Magnetic moments of Na5V2O6 (P-31m)

The starting structure is that of Ag5Pb2O6 (P-31m), with Pb replaced by V, and Ag replaced by Na.

Method
VASP relaxed the atoms and the lattice in PBE+U, with PBE PAW potentials (O, Na_pv, V_pv), a 520 eV cutoff, Gaussian smearing of 0.05 eV, U = 3.25 eV on V d and 5×5×4 k-points along the computed cell's own vectors. r2SCAN was run once at that geometry, with no U, from the same starting spins. The spins are collinear and spin–orbit coupling is left out, so no moment has an orbital part. An atom's moment is the part within a sphere round it, so the atoms' moments needn't add up to the cell's. In a test, such moments on V to Ni lay typically 0.2 to 0.4 μB from measured ordered moments. In a test, a search of spin orders like the one below ended with antiparallel spins for three in four known antiferromagnets, and with parallel ones for seven in eight ferromagnets.

Computing times, on virtual CPUs of a shared server
Method | k-points | Work | Runs | Total CPU time
PBE+U (VASP) | 5×5×4 | 1 cell of 13 atoms, relaxed | 9 | 1.8 h
r2SCAN (VASP) | 5×5×4 | 1 cell of 13 atoms, fixed geometry | 1 | 12 min
A total includes any relaxation, mostly from another method's geometry, and further runs for band edges, spin states, other properties or references, whose cells and meshes can differ.

A machine-learned potential finds that the relaxed structure, once disturbed, distorts and gains about 209 meV per atom or more. In a metal, r2SCAN tends to overstate moments. The PBE+U formation energy is against the pure elements, each relaxed by the same method but with no U on V. It includes the fitted corrections of Wang et al. (2021) that the Materials Project uses: −0.687 eV for each O and −1.700 eV for each V. In a test on known compounds, such values lay typically 0.05 eV per atom from measured enthalpies, and over 0.18 in one case of ten. It doesn't show whether the crystal is stable against other compounds.

Results
Net spin moment of the 13-atom cell: PBE+U gives 2.98 μB, r2SCAN gives 2.98 μB
Formation energy: PBE+U gives −1.800 eV/atom
Volume: PBE+U gives 13.24 Å³ per atom

In PBE+U the state given has parallel spins, and no gap or one of under 0.1 eV. Its spins started with sizes of 3 μB on V. The crystal was first relaxed from a start with parallel spins, and two other patterns of signs were then tried at that geometry. The first state is the one given. The nearest other had antiparallel spins that cancel, and lay 31 meV per atom of V above it. An order that wasn't tried may lie lower. The relaxation kept the symmetry of the atoms and their starting spins. Any distortions of under 0.02 Å were then averaged out.

Structure
The crystal is trigonal, P-31m (No. 162), with a = 5.567 Å, c = 6.414 Å. These and the sites are of the conventional cell, and the computed one has 13 atoms.

Element | Site | Position | Spin moment in PBE+U (μB) | Spin moment in r2SCAN (μB)
O | 6k | 0, 0.4020, 0.3283 | −0.03 | −0.04
Na | 2e | 0, 0, 0.2988 | 0.01 | 0.01
Na | 3f | 0, 1/2, 0 | 0.02 | 0.02
V | 2d | 1/3, 2/3, 1/2 | 1.29 | 1.32